Relaxed structures: SnGeBi2Te5

A uniaxial stress strained SnGeBi2Te5 along [100]. Positive strain is tensile. Indices refer to the conventional cell of the ordered crystal (Cm). The atoms and the rest of the lattice relaxed, so that the only stress is the imposed one.

SnGeBi2Te5 (Cm), +1.2% uniaxial strain along [100], relaxed in PBEsol (VASP):
{"group": "Cm", "cell": {"a": 13.762, "b": 6.178, "c": 9.685, "beta": 134.46}, "sites": [["Bi", "2a", 0.1884, 0.5, 0.5756], ["Bi", "2a", 0.3146, 0, 0.4158], ["Ge", "2a", 0.4877, 0, 0.9923], ["Sn", "2a", 0.0881, 0, 0.808], ["Te", "2a", 0.106, 0.5, 0.8104], ["Te", "2a", 0.217, 0, 0.62], ["Te", "2a", 0.2994, 0.5, 0.3867], ["Te", "2a", 0.401, 0, 0.1846], ["Te", "2a", 0.4978, 0.5, 0.0067]]}

SnGeBi2Te5 (Cm), +2.4% uniaxial strain along [100], relaxed in PBEsol (VASP):
{"group": "Cm", "cell": {"a": 13.698, "b": 6.174, "c": 9.752, "beta": 134.17}, "sites": [["Bi", "2a", 0.1872, 0.5, 0.5737], ["Bi", "2a", 0.3129, 0, 0.415], ["Ge", "2a", 0.4889, 0, 0.9943], ["Sn", "2a", 0.0887, 0, 0.8087], ["Te", "2a", 0.1038, 0.5, 0.8057], ["Te", "2a", 0.2192, 0, 0.624], ["Te", "2a", 0.301, 0.5, 0.3885], ["Te", "2a", 0.4011, 0, 0.1851], ["Te", "2a", 0.4971, 0.5, 0.0051]]}

SnGeBi2Te5 (Cm), +3.6% uniaxial strain along [100], relaxed in PBEsol (VASP):
{"group": "Cm", "cell": {"a": 13.64, "b": 6.169, "c": 9.819, "beta": 133.88}, "sites": [["Bi", "2a", 0.1856, 0.5, 0.5716], ["Bi", "2a", 0.3112, 0, 0.4143], ["Ge", "2a", 0.4902, 0, 0.9967], ["Sn", "2a", 0.0889, 0, 0.8088], ["Te", "2a", 0.1017, 0.5, 0.8008], ["Te", "2a", 0.2217, 0, 0.6281], ["Te", "2a", 0.3029, 0.5, 0.3905], ["Te", "2a", 0.4013, 0, 0.1855], ["Te", "2a", 0.4966, 0.5, 0.0036]]}

SnGeBi2Te5 (Cm), +3.6% uniaxial strain along [100], other dimensions held, relaxed in PBEsol (VASP):
{"group": "Cm", "cell": {"a": 13.832, "b": 6.182, "c": 9.793, "beta": 133.73}, "sites": [["Bi", "2a", 0.1824, 0.5, 0.5694], ["Bi", "2a", 0.3099, 0, 0.4122], ["Ge", "2a", 0.4905, 0, 0.9976], ["Sn", "2a", 0.086, 0, 0.8045], ["Te", "2a", 0.0987, 0.5, 0.7971], ["Te", "2a", 0.2263, 0, 0.6328], ["Te", "2a", 0.3029, 0.5, 0.3927], ["Te", "2a", 0.4034, 0, 0.1876], ["Te", "2a", 0.4998, 0.5, 0.006]]}
